Relaxed structures: ZrSSe

Sheets with different numbers of (0001) layers were taken from layered ZrSSe, stacked as in the bulk. Indices refer to the conventional cell of the ordered crystal (P-3m1). Each sheet stands free in vacuum, and its atoms and in-plane lattice relaxed.

ZrSSe (P-3m1), relaxed in PBE+D3(BJ) (GPAW):
{"group": "P-3m1", "cell": {"a": 3.588, "c": 12.05}, "sites": [["S", "2d", "1/3", "2/3", 0.6135], ["Se", "2d", "1/3", "2/3", 0.8835], ["Zr", "2c", 0, 0, 0.2614]]}

A sheet of ZrSSe (P-3m1), 1 layer, relaxed in PBE+D3(BJ) (GPAW):
3
Lattice="3.5969 0 0 -1.7984 3.115 0 0 0 16.257" pbc="T T F"
Se 0 2.077 6.496
Zr 0 0 8.251
S 0 2.077 9.758

A sheet of ZrSSe (P-3m1), 2 layers, relaxed in PBE+D3(BJ) (GPAW):
6
Lattice="3.5911 0 0 -1.7956 3.11 0 0 0 22.2645" pbc="T T F"
Se 0 2.073 6.475
Zr 0 0 8.231
S 0 2.073 9.735
S 1.796 1.037 12.53
Zr 0 0 14.033
Se 1.796 1.037 15.79

A sheet of ZrSSe (P-3m1), 3 layers, relaxed in PBE+D3(BJ) (GPAW):
9
Lattice="3.59 0 0 -1.795 3.109 0 0 0 28.3477" pbc="T T F"
Se 0 2.073 6.453
Zr 0 0 8.21
S 0 2.073 9.714
S 1.795 1.036 12.501
Zr 0 0 14.008
Se 1.795 1.036 15.757
Se 0 2.073 18.639
Zr 0 0 20.388
S 0 2.073 21.901

A sheet of ZrSSe (P-3m1), 4 layers, relaxed in PBE+D3(BJ) (GPAW):
12
Lattice="3.5889 0 0 -1.7944 3.1081 0 0 0 34.3551" pbc="T T F"
Se 0 2.072 6.446
Zr 0 0 8.202
S 0 2.072 9.707
S 1.794 1.036 12.49
Zr 0 0 13.997
Se 1.794 1.036 15.746
Se 0 2.072 18.609
Zr 0 0 20.358
S 0 2.072 21.865
S 1.794 1.036 24.648
Zr 0 0 26.153
Se 1.794 1.036 27.909
